Relaxed structures: NbIr3

Films of NbIr3 with (311) faces were cut to different thicknesses. Each has the bulk's composition, and bare surfaces. The in-plane lattice was held at the bulk's, and all atoms relaxed.

The (311) surface of NbIr3 (Pm-3m), 3.5 Å film, relaxed in r2SCAN:
12
Lattice="5.5145 0 0 -2.7573 9.1448 0 0 0 15.3406" pbc="T T F"
Ir 1.314 2.157 6.61
Ir 4.201 2.157 6.61
Nb 0 6.695 6.667
Ir 2.757 6.733 6.69
Ir 0 4.157 7.67
Nb 2.757 4.157 7.67
Ir -1.379 8.729 7.67
Ir 1.379 8.729 7.67
Nb 0 1.619 8.673
Ir 2.757 1.58 8.651
Ir -1.314 6.157 8.73
Ir 1.314 6.157 8.73

The (311) surface of NbIr3 (Pm-3m), 3.5 Å film, relaxed in PBEsol:
12
Lattice="5.4892 0 0 -2.7446 9.1028 0 0 0 15.3406" pbc="T T F"
Ir 1.31 2.134 6.617
Ir 4.179 2.134 6.617
Nb 0 6.658 6.659
Ir 2.745 6.698 6.683
Ir 0 4.138 7.67
Nb 2.745 4.138 7.67
Ir -1.372 8.689 7.67
Ir 1.372 8.689 7.67
Nb 0 1.617 8.682
Ir 2.745 1.577 8.658
Ir -1.31 6.142 8.723
Ir 1.31 6.142 8.723

The (311) surface of NbIr3 (Pm-3m), 4.7 Å film, relaxed in r2SCAN:
16
Lattice="5.5145 0 0 -2.7573 9.1448 0 0 0 16.5109" pbc="T T F"
Ir 1.317 2.29 6.552
Ir 4.197 2.29 6.552
Nb 0 6.611 7.032
Ir 2.757 6.775 7.19
Ir -1.333 8.931 7.263
Ir 1.333 8.931 7.263
Nb 2.757 4.185 7.601
Ir 0 4.133 7.795
Ir 2.757 1.686 8.716
Nb 0 1.635 8.91
Ir -1.333 6.034 9.248
Ir 1.333 6.034 9.248
Ir 2.757 8.19 9.321
Nb 0 8.354 9.479
Ir 1.44 3.53 9.959
Ir 4.075 3.53 9.959

The (311) surface of NbIr3 (Pm-3m), 4.7 Å film, relaxed in PBEsol:
16
Lattice="5.4892 0 0 -2.7446 9.1028 0 0 0 16.5109" pbc="T T F"
Ir 1.314 2.285 6.552
Ir 4.175 2.285 6.552
Nb 0 6.604 7.035
Ir 2.745 6.75 7.191
Ir -1.332 8.902 7.268
Ir 1.332 8.902 7.268
Nb 2.745 4.166 7.629
Ir 0 4.119 7.802
Ir 2.745 1.674 8.709
Nb 0 1.626 8.881
Ir -1.332 5.993 9.243
Ir 1.332 5.993 9.243
Ir 2.745 8.146 9.32
Nb 0 8.291 9.475
Ir 1.43 3.508 9.959
Ir 4.059 3.508 9.959

The (311) surface of NbIr3 (Pm-3m), 5.9 Å film, relaxed in r2SCAN:
20
Lattice="5.5145 0 0 -2.7573 9.1448 0 0 0 17.6812" pbc="T T F"
Nb 0 6.631 6.614
Ir 2.757 6.733 6.649
Ir 1.372 2.126 6.659
Ir 4.142 2.126 6.659
Ir 0 4.2 7.536
Nb 2.757 4.162 7.636
Ir -1.34 8.715 7.706
Ir 1.34 8.715 7.706
Nb 0 1.663 8.841
Ir 2.757 1.663 8.841
Ir -1.379 6.235 8.841
Ir 1.379 6.235 8.841
Ir 1.417 3.755 9.975
Ir 4.098 3.755 9.975
Nb 0 8.309 10.045
Ir 2.757 8.27 10.145
Ir 1.372 1.2 11.022
Ir 4.142 1.2 11.022
Ir 0 5.737 11.033
Nb 2.757 5.839 11.067

The (311) surface of NbIr3 (Pm-3m), 5.9 Å film, relaxed in PBEsol:
20
Lattice="5.4892 0 0 -2.7446 9.1028 0 0 0 17.6812" pbc="T T F"
Nb 0 6.613 6.623
Ir 1.366 2.106 6.664
Ir 4.123 2.106 6.664
Ir 2.745 6.696 6.657
Nb 2.745 4.141 7.638
Ir 0 4.169 7.56
Ir -1.336 8.678 7.705
Ir 1.336 8.678 7.705
Nb 0 1.655 8.841
Ir 2.745 1.655 8.841
Ir -1.372 6.206 8.841
Ir 1.372 6.206 8.841
Ir 1.408 3.735 9.976
Ir 4.081 3.735 9.976
Nb 0 8.272 10.043
Ir 2.745 8.244 10.121
Ir 1.366 1.204 11.017
Ir 4.123 1.204 11.017
Ir 0 5.717 11.024
Nb 2.745 5.8 11.058

The (311) surface of NbIr3 (Pm-3m), 7.0 Å film, relaxed in r2SCAN:
24
Lattice="5.5145 0 0 -2.7573 9.1448 0 0 0 18.8515" pbc="T T F"
Ir 2.757 6.718 6.643
Ir 1.366 2.149 6.668
Ir 4.148 2.149 6.668
Nb 0 6.592 6.681
Nb 2.757 4.223 7.459
Ir 0 4.16 7.633
Ir -1.351 8.726 7.672
Ir 1.351 8.726 7.672
Ir 2.757 1.651 8.823
Nb 0 1.63 8.901
Ir -1.391 6.21 8.854
Ir 1.391 6.21 8.854
Ir 1.391 3.766 9.997
Ir 4.124 3.766 9.997
Nb 0 8.346 9.95
Ir 2.757 8.326 10.028
Ir 1.351 1.25 11.179
Ir 4.163 1.25 11.179
Ir 0 5.816 11.218
Nb 2.757 5.754 11.393
Ir 2.757 3.258 12.208
Nb 0 3.384 12.171
Ir -1.366 7.827 12.183
Ir 1.366 7.827 12.183

The (311) surface of NbIr3 (Pm-3m), 7.0 Å film, relaxed in PBEsol:
24
Lattice="5.4892 0 0 -2.7446 9.1028 0 0 0 18.8515" pbc="T T F"
Ir 1.362 2.129 6.678
Ir 4.127 2.129 6.678
Nb 0 6.578 6.685
Ir 2.745 6.689 6.655
Nb 2.745 4.192 7.489
Ir 0 4.141 7.641
Ir -1.35 8.69 7.677
Ir 1.35 8.69 7.677
Ir 2.745 1.642 8.831
Nb 0 1.631 8.9
Ir -1.384 6.18 8.859
Ir 1.384 6.18 8.859
Ir 1.384 3.75 9.993
Ir 4.105 3.75 9.993
Nb 0 8.299 9.951
Ir 2.745 8.288 10.02
Ir 1.35 1.24 11.175
Ir 4.139 1.24 11.175
Ir 0 5.79 11.211
Nb 2.745 5.739 11.363
Ir 2.745 3.241 12.196
Nb 0 3.352 12.166
Ir -1.362 7.801 12.173
Ir 1.362 7.801 12.173
